Relaxed structures: CH4N2O

In CH4N2O, every O atom was replaced by S, Se or Te. Each began in the structure of CH4N2O, and the atoms and the lattice relaxed within its symmetry.

CH4N2S (P21212), relaxed in rVV10 (our DFT code):
{"group": "P2_12_12", "cell": {"a": 3.99, "b": 7.784, "c": 5.491}, "sites": [["C", "2b", 0, 0.5, 0.806], ["H", "4c", 0.1632, 0.6288, 0.4973], ["H", "4c", 0.2355, 0.7334, 0.7763], ["N", "4c", 0.1287, 0.6336, 0.682], ["S", "2b", 0, 0.5, 0.1187]]}

CH4N2S (P21212), relaxed in r2SCAN+D3(BJ) (VASP):
{"group": "P2_12_12", "cell": {"a": 3.911, "b": 7.771, "c": 5.467}, "sites": [["C", "2b", 0, 0.5, 0.8054], ["H", "4c", 0.1582, 0.6293, 0.4969], ["H", "4c", 0.2304, 0.7338, 0.775], ["N", "4c", 0.1255, 0.634, 0.681], ["S", "2b", 0, 0.5, 0.1154]]}

CH4N2Se (P21212), relaxed in rVV10 (our DFT code):
{"group": "P2_12_12", "cell": {"a": 4.157, "b": 7.918, "c": 5.721}, "sites": [["C", "2b", 0, 0.5, 0.7948], ["H", "4c", 0.1577, 0.6289, 0.5005], ["H", "4c", 0.2289, 0.7287, 0.7702], ["N", "4c", 0.1282, 0.6304, 0.6785], ["Se", "2b", 0, 0.5, 0.124]]}

CH4N2Se (P21212), relaxed in r2SCAN+D3(BJ) (VASP):
{"group": "P2_12_12", "cell": {"a": 4.103, "b": 7.863, "c": 5.681}, "sites": [["C", "2b", 0, 0.5, 0.793], ["H", "4c", 0.153, 0.6297, 0.4983], ["H", "4c", 0.2242, 0.7298, 0.7682], ["N", "4c", 0.1247, 0.6315, 0.6761], ["Se", "2b", 0, 0.5, 0.1194]]}

CH4N2Te (P21212), unstable to distortion according to a learned potential, relaxed in rVV10 (our DFT code):
{"group": "P2_12_12", "cell": {"a": 4.479, "b": 8.127, "c": 6.146}, "sites": [["C", "2b", 0, 0.5, 0.7832], ["H", "4c", 0.1407, 0.6284, 0.5096], ["H", "4c", 0.2119, 0.723, 0.761], ["N", "4c", 0.1185, 0.627, 0.6759], ["Te", "2b", 0, 0.5, 0.1267]]}

CH4N2Te (P21212), unstable to distortion according to a learned potential, relaxed in r2SCAN+D3(BJ) (VASP):
{"group": "P2_12_12", "cell": {"a": 4.454, "b": 8.072, "c": 6.104}, "sites": [["C", "2b", 0, 0.5, 0.7818], ["H", "4c", 0.1374, 0.6286, 0.508], ["H", "4c", 0.2097, 0.7231, 0.7596], ["N", "4c", 0.1174, 0.6273, 0.6741], ["Te", "2b", 0, 0.5, 0.1224]]}
